Sr2PbB3P3O15 (C2)

Sr2PbB3P3O15 was modelled from BaBPO5 (P3221) by replacing Ba by Pb, then replacing 66.7% of the Pb by Sr in an ordered pattern.

Structure relaxed by HSE06 in the program VASP. Relaxed separately: r2SCAN (VASP) and the machine-learned potential MACE-MPA-0.

Computing times, on virtual CPUs of a shared Intel Xeon server
Method | k-points | One run
HSE06 (VASP) | 3×3×3 | 17 min on 16 CPUs
r2SCAN (VASP) | 4×4×3 | 3.3 min on 4 CPUs
revTPSS (VASP) | 4×4×3 | 7 min on 2 CPUs
TM (VASP) | 4×4×3 | 7 min on 2 CPUs
RS-DDH (VASP) | 2×2×2 | 5.1 min on 8 CPUs
MACE-MPA-0 | n/a | under 1 s on 1 CPU
One run is the wall time to compute the 24-atom cell from scratch, at fixed geometry with those k-points, plus any analysis of its bands, orbitals and charges, which differs between methods. One run of RS-DDH (VASP) leaves out the run for its permittivity. Semilocal runs correct the energies, forces and stresses of HSE06 (VASP) for a coarse k-mesh, and a single run's time leaves them out.

Spin-orbit coupling is left out of the properties listed below, though the crystal holds Pb. The formation energy's elemental references include orthorhombic P. The HSE06 k-mesh is coarse, which can put its gap about 0.05 eV off.

Band gap (eV): HSE06 gives 6.68, r2SCAN gives 5.59
Formation energy (eV/atom): HSE06 gives −2.654, r2SCAN gives −2.745, MACE-MPA-0 gives −2.667
Volume per atom (Å³): HSE06 gives 11.77, r2SCAN gives 11.70, MACE-MPA-0 gives 12.12

In HSE06 the gap is indirect; the valence edge is mainly O p.

At 0 K, MACE-MPA-0 finds it unstable, with imaginary vibration at the zone centre (down to 44i cm⁻¹).

data_Sr2PbB3P3O15
_symmetry_space_group_name_H-M 'C2'
_symmetry_Int_Tables_number 5
_cell_length_a 11.947
_cell_length_b 6.898
_cell_length_c 6.854
_cell_angle_alpha 90
_cell_angle_beta 90.02
_cell_angle_gamma 90
loop_
_atom_site_label
_atom_site_fract_x
_atom_site_fract_y
_atom_site_fract_z
B1 0.0495 0.951 0.3341
B2 0 0.0977 0
O1 0.4787 0.4777 0.1671
O2 0 0.044 0.5
O3 0.0935 0.2387 0.0386
O4 0.0742 0.74 0.3739
O5 0.1675 0.02 0.2957
O6 0.2234 0.361 0.3087
O7 0.0699 0.485 0.6411
O8 0.2909 0.1532 0.0222
P1 0.2009 0.2008 0.1669
P2 0 0.5981 0.5
Sr1 0.1966 0.1964 0.667
Pb1 0 0.6124 0